Relaxed structures: W3MoS3Se5

In W3MoS3Se5, one Se atom in 15 (site 4 of 5) was replaced by Cl, Sb or I. All runs used one cell of 36 atoms, in which the atoms and the lattice relaxed.

W3MoS3Se5 (P3m1), relaxed in PBE+D3(BJ) (VASP):
{"group": "P3m1", "cell": {"a": 3.231, "c": 25.066}, "sites": [["Mo", "1a", 0, 0, 0.3674], ["S", "1a", 0, 0, 0.1908], ["S", "1c", "2/3", "1/3", 0.3066], ["S", "1c", "2/3", "1/3", 0.9426], ["Se", "1a", 0, 0, 0.0611], ["Se", "1a", 0, 0, 0.556], ["Se", "1a", 0, 0, 0.6921], ["Se", "1c", "2/3", "1/3", 0.4354], ["Se", "1c", "2/3", "1/3", 0.8129], ["W", "1a", 0, 0, 0.8814], ["W", "1c", "2/3", "1/3", 0.1295], ["W", "1c", "2/3", "1/3", 0.6241]]}

Cl substituting for Se (site 4 of 5) in W3MoS3Se5 (P3m1), 1 in 15, relaxed in PBE+D3(BJ) (VASP):
{"group": "P31m", "cell": {"a": 5.583, "c": 25.039}, "sites": [["Cl", "1a", 0, 0, 0.8154], ["Mo", "3c", 0, 0.3333, 0.3676], ["S", "1a", 0, 0, 0.3066], ["S", "1a", 0, 0, 0.9409], ["S", "2b", "1/3", "2/3", 0.3066], ["S", "2b", "1/3", "2/3", 0.9429], ["S", "3c", 0, 0.3334, 0.1907], ["Se", "1a", 0, 0, 0.4358], ["Se", "2b", "1/3", "2/3", 0.4358], ["Se", "2b", "1/3", "2/3", 0.8107], ["Se", "3c", 0, 0.3328, 0.693], ["Se", "3c", 0, 0.3331, 0.0606], ["Se", "3c", 0, 0.3335, 0.5564], ["W", "1a", 0, 0, 0.1293], ["W", "1a", 0, 0, 0.6246], ["W", "2b", "1/3", "2/3", 0.1292], ["W", "2b", "1/3", "2/3", 0.6247], ["W", "3c", 0, 0.3402, 0.881]]}

Sb substituting for Se (site 4 of 5) in W3MoS3Se5 (P3m1), 1 in 15, spin-polarized, relaxed in PBE+D3(BJ) (VASP):
{"group": "P31m", "cell": {"a": 5.613, "c": 25.05}, "sites": [["Mo", "3c", 0, 0.3333, 0.3661], ["S", "1a", 0, 0, 0.3055], ["S", "1a", 0, 0, 0.9451], ["S", "2b", "1/3", "2/3", 0.3055], ["S", "2b", "1/3", "2/3", 0.9461], ["S", "3c", 0, 0.3334, 0.1905], ["Sb", "1a", 0, 0, 0.8054], ["Se", "1a", 0, 0, 0.434], ["Se", "2b", "1/3", "2/3", 0.4341], ["Se", "2b", "1/3", "2/3", 0.8171], ["Se", "3c", 0, 0.3327, 0.5548], ["Se", "3c", 0, 0.3331, 0.0612], ["Se", "3c", 0, 0.3346, 0.6907], ["W", "1a", 0, 0, 0.1295], ["W", "1a", 0, 0, 0.6231], ["W", "2b", "1/3", "2/3", 0.1295], ["W", "2b", "1/3", "2/3", 0.6225], ["W", "3c", 0, 0.3341, 0.8859]]}

I substituting for Se (site 4 of 5) in W3MoS3Se5 (P3m1), 1 in 15, relaxed in PBE+D3(BJ) (VASP):
{"group": "P31m", "cell": {"a": 5.602, "c": 25.276}, "sites": [["I", "1a", 0, 0, 0.8059], ["Mo", "3c", 0, 0.3334, 0.3669], ["S", "1a", 0, 0, 0.3066], ["S", "1a", 0, 0, 0.9425], ["S", "2b", "1/3", "2/3", 0.3066], ["S", "2b", "1/3", "2/3", 0.947], ["S", "3c", 0, 0.3336, 0.1917], ["Se", "1a", 0, 0, 0.4342], ["Se", "2b", "1/3", "2/3", 0.4342], ["Se", "2b", "1/3", "2/3", 0.8151], ["Se", "3c", 0, 0.3329, 0.0632], ["Se", "3c", 0, 0.3333, 0.5538], ["Se", "3c", 0, 0.3347, 0.6888], ["W", "1a", 0, 0, 0.1311], ["W", "1a", 0, 0, 0.6214], ["W", "2b", "1/3", "2/3", 0.131], ["W", "2b", "1/3", "2/3", 0.6212], ["W", "3c", 0, 0.3481, 0.8851]]}
